Relaxed structures: V2Mo3

In V2Mo3, every V atom was replaced by Ti, Nb or Hf. Each began in the structure of V2Mo3, and the atoms and the lattice relaxed within its symmetry.

V2Mo3 (R-3m), relaxed in PBEsol (GPAW):
{"group": "R-3m", "cell": {"a": 4.317, "c": 13.335}, "sites": [["Mo", "3a", 0, 0, 0], ["Mo", "6c", 0, 0, 0.1996], ["V", "6c", 0, 0, 0.3981]]}

V2Mo3 (R-3m), relaxed in LDA (our DFT code):
{"group": "R-3m", "cell": {"a": 4.281, "c": 13.232}, "sites": [["Mo", "3a", 0, 0, 0], ["Mo", "6c", 0, 0, 0.2], ["V", "6c", 0, 0, 0.3982]]}

V2Mo3 (R-3m), relaxed in HSE03 (our DFT code):
{"group": "R-3m", "cell": {"a": 4.297, "c": 13.528}, "sites": [["Mo", "3a", 0, 0, 0], ["Mo", "6c", 0, 0, 0.1995], ["V", "6c", 0, 0, 0.3976]]}

V2Mo3 (R-3m), relaxed in HSE06 (our DFT code):
{"group": "R-3m", "cell": {"a": 4.286, "c": 13.576}, "sites": [["Mo", "3a", 0, 0, 0], ["Mo", "6c", 0, 0, 0.1993], ["V", "6c", 0, 0, 0.3975]]}

Ti2Mo3 (R-3m), relaxed in r2SCAN (our DFT code):
{"group": "R-3m", "cell": {"a": 4.43, "c": 13.877}, "sites": [["Mo", "3a", 0, 0, 0], ["Mo", "6c", 0, 0, 0.1925], ["Ti", "6c", 0, 0, 0.3948]]}

Ti2Mo3 (R-3m), relaxed in LDA (our DFT code):
{"group": "R-3m", "cell": {"a": 4.356, "c": 13.659}, "sites": [["Mo", "3a", 0, 0, 0], ["Mo", "6c", 0, 0, 0.1935], ["Ti", "6c", 0, 0, 0.3952]]}

Ti2Mo3 (R-3m), relaxed in HSE03 (our DFT code):
{"group": "R-3m", "cell": {"a": 4.406, "c": 13.902}, "sites": [["Mo", "3a", 0, 0, 0], ["Mo", "6c", 0, 0, 0.1918], ["Ti", "6c", 0, 0, 0.3943]]}

Ti2Mo3 (R-3m), relaxed in HSE06 (our DFT code):
{"group": "R-3m", "cell": {"a": 4.402, "c": 13.911}, "sites": [["Mo", "3a", 0, 0, 0], ["Mo", "6c", 0, 0, 0.1916], ["Ti", "6c", 0, 0, 0.3942]]}

Nb2Mo3 (R-3m), relaxed in r2SCAN (our DFT code):
{"group": "R-3m", "cell": {"a": 4.524, "c": 13.959}, "sites": [["Mo", "3a", 0, 0, 0], ["Mo", "6c", 0, 0, 0.1962], ["Nb", "6c", 0, 0, 0.3976]]}

Nb2Mo3 (R-3m), relaxed in LDA (our DFT code):
{"group": "R-3m", "cell": {"a": 4.467, "c": 13.733}, "sites": [["Mo", "3a", 0, 0, 0], ["Mo", "6c", 0, 0, 0.1968], ["Nb", "6c", 0, 0, 0.3982]]}

Nb2Mo3 (R-3m), relaxed in HSE03 (our DFT code):
{"group": "R-3m", "cell": {"a": 4.486, "c": 14.036}, "sites": [["Mo", "3a", 0, 0, 0], ["Mo", "6c", 0, 0, 0.1956], ["Nb", "6c", 0, 0, 0.3972]]}

Nb2Mo3 (R-3m), relaxed in HSE06 (our DFT code):
{"group": "R-3m", "cell": {"a": 4.484, "c": 14.033}, "sites": [["Mo", "3a", 0, 0, 0], ["Mo", "6c", 0, 0, 0.1954], ["Nb", "6c", 0, 0, 0.3971]]}

Hf2Mo3 (R-3m), relaxed in r2SCAN (our DFT code):
{"group": "R-3m", "cell": {"a": 4.599, "c": 14.406}, "sites": [["Hf", "6c", 0, 0, 0.3948], ["Mo", "3a", 0, 0, 0], ["Mo", "6c", 0, 0, 0.1888]]}

Hf2Mo3 (R-3m), relaxed in PBEsol (GPAW):
{"group": "R-3m", "cell": {"a": 4.567, "c": 14.263}, "sites": [["Hf", "6c", 0, 0, 0.3951], ["Mo", "3a", 0, 0, 0], ["Mo", "6c", 0, 0, 0.1896]]}

Hf2Mo3 (R-3m), relaxed in LDA (our DFT code):
{"group": "R-3m", "cell": {"a": 4.52, "c": 14.159}, "sites": [["Hf", "6c", 0, 0, 0.3953], ["Mo", "3a", 0, 0, 0], ["Mo", "6c", 0, 0, 0.1901]]}

Hf2Mo3 (R-3m), relaxed in HSE03 (our DFT code):
{"group": "R-3m", "cell": {"a": 4.594, "c": 14.43}, "sites": [["Hf", "6c", 0, 0, 0.3945], ["Mo", "3a", 0, 0, 0], ["Mo", "6c", 0, 0, 0.1873]]}

Hf2Mo3 (R-3m), relaxed in HSE06 (our DFT code):
{"group": "R-3m", "cell": {"a": 4.592, "c": 14.442}, "sites": [["Hf", "6c", 0, 0, 0.3945], ["Mo", "3a", 0, 0, 0], ["Mo", "6c", 0, 0, 0.187]]}

Ti2Mo3 (R-3m), held on the lattice of V2Mo3, relaxed in r2SCAN (our DFT code):
{"group": "R-3m", "cell": {"a": 4.338, "c": 13.446}, "sites": [["Mo", "3a", 0, 0, 0], ["Mo", "6c", 0, 0, 0.1937], ["Ti", "6c", 0, 0, 0.3953]]}

Ti2Mo3 (R-3m), held on the lattice of V2Mo3, relaxed in PBEsol (GPAW):
{"group": "R-3m", "cell": {"a": 4.317, "c": 13.336}, "sites": [["Mo", "3a", 0, 0, 0], ["Mo", "6c", 0, 0, 0.1944], ["Ti", "6c", 0, 0, 0.3957]]}

Ti2Mo3 (R-3m), held on the lattice of V2Mo3, relaxed in LDA (our DFT code):
{"group": "R-3m", "cell": {"a": 4.281, "c": 13.232}, "sites": [["Mo", "3a", 0, 0, 0], ["Mo", "6c", 0, 0, 0.1947], ["Ti", "6c", 0, 0, 0.3957]]}

Ti2Mo3 (R-3m), held on the lattice of V2Mo3, relaxed in HSE03 (our DFT code):
{"group": "R-3m", "cell": {"a": 4.297, "c": 13.528}, "sites": [["Mo", "3a", 0, 0, 0], ["Mo", "6c", 0, 0, 0.1932], ["Ti", "6c", 0, 0, 0.3951]]}

Ti2Mo3 (R-3m), held on the lattice of V2Mo3, relaxed in HSE06 (our DFT code):
{"group": "R-3m", "cell": {"a": 4.286, "c": 13.575}, "sites": [["Mo", "3a", 0, 0, 0], ["Mo", "6c", 0, 0, 0.193], ["Ti", "6c", 0, 0, 0.395]]}
